Relaxed structures: Zr2GeSiO8

Biaxial strain was applied to Zr2GeSiO8 in the (110) plane. Positive strain is tensile. The atoms and the rest of the lattice relaxed, so that the only stress is the imposed one.

Zr2GeSiO8 (I-4), -1.5% biaxial strain in the (110) plane, relaxed in PBE (VASP):
{"group": "C2", "cell": {"a": 6.747, "b": 10.501, "c": 4.821, "beta": 133.99}, "sites": [["Ge", "2a", 0, 0.0048, 0], ["O", "4c", 0.1632, 0.3286, 0.4117], ["O", "4c", 0.1654, 0.9182, 0.8907], ["O", "4c", 0.2235, 0.5815, 0.554], ["O", "4c", 0.2483, 0.1705, 0.9153], ["Si", "2b", 0, 0.2474, 0.5], ["Zr", "2a", 0, 0.4991, 0], ["Zr", "2b", 0, 0.7511, 0.5]]}

Zr2GeSiO8 (I-4), +1.5% biaxial strain in the (110) plane, relaxed in PBE (VASP):
{"group": "C2", "cell": {"a": 6.773, "b": 10.821, "c": 4.84, "beta": 134.09}, "sites": [["Ge", "2b", 0, 0.9961, 0.5], ["O", "4c", 0.1658, 0.6738, 0.9146], ["O", "4c", 0.1674, 0.0798, 0.3917], ["O", "4c", 0.2233, 0.4202, 0.053], ["O", "4c", 0.2489, 0.8272, 0.4171], ["Si", "2a", 0, 0.7523, 0], ["Zr", "2a", 0, 0.2493, 0], ["Zr", "2b", 0, 0.5002, 0.5]]}

Zr2GeSiO8 (I-4), +3% biaxial strain in the (110) plane, relaxed in PBE (VASP):
{"group": "C2", "cell": {"a": 6.704, "b": 10.981, "c": 4.846, "beta": 133.29}, "sites": [["Ge", "2a", 0, 0.9931, 0], ["O", "4c", 0.1669, 0.6755, 0.4156], ["O", "4c", 0.1679, 0.0786, 0.8925], ["O", "4c", 0.2233, 0.421, 0.551], ["O", "4c", 0.2475, 0.8267, 0.9178], ["Si", "2b", 0, 0.7545, 0.5], ["Zr", "2a", 0, 0.4995, 0], ["Zr", "2b", 0, 0.2491, 0.5]]}

Zr2GeSiO8 (I-4), +3% biaxial strain in the (110) plane, other dimensions held, relaxed in PBE (VASP):
{"group": "C2", "cell": {"a": 6.85, "b": 10.981, "c": 4.917, "beta": 134.15}, "sites": [["Ge", "2a", 0, 0.0035, 0], ["O", "4c", 0.1679, 0.6744, 0.917], ["O", "4c", 0.1701, 0.0782, 0.4471], ["O", "4c", 0.2235, 0.4222, 0.8923], ["O", "4c", 0.2495, 0.3239, 0.4171], ["Si", "2b", 0, 0.7475, 0.5], ["Zr", "2a", 0, 0.501, 0], ["Zr", "2b", 0, 0.2504, 0.5]]}
